Triclinic In2Ga3AlAs5P from first principles

This crystal was derived from In2Ga3AlAs6 (C2; itself made from InAs by substitution) by replacing 16.7% of the As by P in an ordered pattern.

VASP relaxed the cell in PBE, with PBE PAW potentials (Al, P, Ga_d, As, In_d), a 450 eV cutoff, Gaussian smearing of 0.02 eV. That geometry also served for the hybrid HSE06@PBE (GPAW). A copy was also relaxed with the machine-learned potential PET-MAD-S 1.6+D3(BJ).

Computing times, on virtual CPUs of a shared server
Method | k-points | One run
PBE (VASP) | 4×4×4 | not given
rSCAN (GPAW) | 4×4×4 | 16 min on 8 CPUs
HSE06@PBE (GPAW) | 2×2×2 | 2.6 min on 2 CPUs
PET-MAD-S 1.6+D3(BJ) | n/a | under 1 s on 1 CPU
One run is the wall time to compute the 12-atom cell from scratch, at fixed geometry with those k-points, plus any analysis of its bands, orbitals and charges, which differs between methods.

The formation energy's elemental references include orthorhombic P.

Triclinic, P1 (No. 1), with a = 5.849 Å, b = 5.863 Å, c = 9.217 Å, α = 108.5°, β = 90.0°, γ = 90.1°
Al (0.507, 0.675, 0.341)
Ga (0.994, 0.161, 0.334), (0.496, 0.001, 0.002), (0.994, 0.835, 0.660)
P (0.765, 0.984, 0.491)
As (0.235, 0.507, 0.491), (0.733, 0.328, 0.177), (0.249, 0.144, 0.830), (0.267, 0.849, 0.179), (0.750, 0.688, 0.833)
In (0.003, 0.503, 0.006), (0.506, 0.325, 0.657)

Property | PBE | HSE06@PBE | PET-MAD-S 1.6+D3(BJ)
Band gap (eV) | 0.30 | 0.98 | n/a
Formation energy (eV/atom) | −0.330 | n/a | −0.437
Volume per atom (Å³) | 24.98 | n/a | 23.75
Bulk modulus (GPa) | n/a | n/a | 65

In PBE the gap is direct; the valence edge is mainly As p; the conduction edge is mainly As s and Ga s. The tight-binding model GFN1-xTB has no result, as it failed a test of convergence.

At 0 K, PET-MAD-S 1.6+D3(BJ) finds no imaginary vibration in a supercell of 24 atoms.